Hg2InSe (C2/m)

The starting structure is a calculated one from the Alexandria database (agm002018943).

How was it computed?
The geometry is from PBEsol (our DFT code, 420 eV cutoff) under symmetry constraints. Values from the machine-learned potential PET-MAD-S 1.6+D3(BJ) follow a separate relaxation.

Computing times, on virtual CPUs of a shared AMD EPYC server
Method | k-points | One run
PBEsol (our DFT code) | 6×4×6 | 77 s on 1 CPU
r2SCAN (VASP) | 6×4×6 | not given
HSEsol (our DFT code) | 4×3×4 | 84 s on 2 CPUs
HSE06 (our DFT code) | 4×3×4 | 82 s on 2 CPUs
PET-MAD-S 1.6+D3(BJ) | n/a | under 1 s on 1 CPU
One run is the wall time to compute the 8-atom cell from scratch, at fixed geometry with those k-points, plus any analysis of its bands, orbitals and charges, which differs between methods. Semilocal runs correct the energies, forces and stresses of HSEsol (our DFT code) and HSE06 (our DFT code) for a coarse k-mesh, and a single run's time leaves them out.

Where are the atoms?
The crystal is monoclinic (C2/m). Its primitive cell in fractional coordinates:
a, b, c = 4.052, 6.931, 8.295 Å; α, β, γ = 103.97°, 104.14°, 90°
Se 0.2807 0.7605 0.5614
Se 0.7193 0.2395 0.4386
In 0.154 0.4058 0.3081
In 0.846 0.5942 0.6919
Hg 0 0 0
Hg 0 0.5 0
Hg 0.3983 0.194 0.7965
Hg 0.6017 0.806 0.2035

What does the calculation predict?
Property | PBEsol | PET-MAD-S 1.6+D3(BJ)
Formation energy (eV/atom) | −0.179 | −0.267
Volume per atom (Å³) | 27.35 | 27.71
Bulk modulus (GPa) | 13 | 22
Shear modulus (GPa) | 6 | 7
Debye temperature from elasticity (K) | 87 | 97
Highest TO phonon at Γ (cm⁻¹) | 195 | 208

It has no band gap in PBEsol. It has none in HSEsol or HSE06 either.

What is known of its stability?
At 0 K, PBEsol finds no imaginary vibration at the zone centre.